Relaxed structures: Sn3Ge5

In Sn3Ge5, every Ge atom was replaced by C or Si. Each began in the structure of Sn3Ge5, and the atoms and the lattice relaxed within its symmetry.

Sn3C5 (P-43m), relaxed in PBE (VASP):
{"group": "P-43m", "cell": {"a": 4.724}, "sites": [["C", "1b", 0.5, 0.5, 0.5], ["C", "4e", 0.298, 0.298, 0.702], ["Sn", "3d", 0, 0, 0.5]]}

Sn3Si5 (P-43m), relaxed in r2SCAN (VASP):
{"group": "P-43m", "cell": {"a": 5.865}, "sites": [["Si", "1b", 0.5, 0.5, 0.5], ["Si", "4e", 0.263, 0.263, 0.737], ["Sn", "3d", 0, 0, 0.5]]}

Sn3Si5 (P-43m), held on the lattice of Sn3Ge5, relaxed in r2SCAN (VASP):
{"group": "P-43m", "cell": {"a": 6.019}, "sites": [["Si", "1b", 0.5, 0.5, 0.5], ["Si", "4e", 0.2626, 0.2626, 0.7374], ["Sn", "3d", 0, 0, 0.5]]}

Sn3Si5 (P-43m), held on the lattice of Sn3Ge5, relaxed in PBE (VASP):
{"group": "P-43m", "cell": {"a": 6.104}, "sites": [["Si", "1b", 0.5, 0.5, 0.5], ["Si", "4e", 0.2629, 0.2629, 0.7371], ["Sn", "3d", 0, 0, 0.5]]}
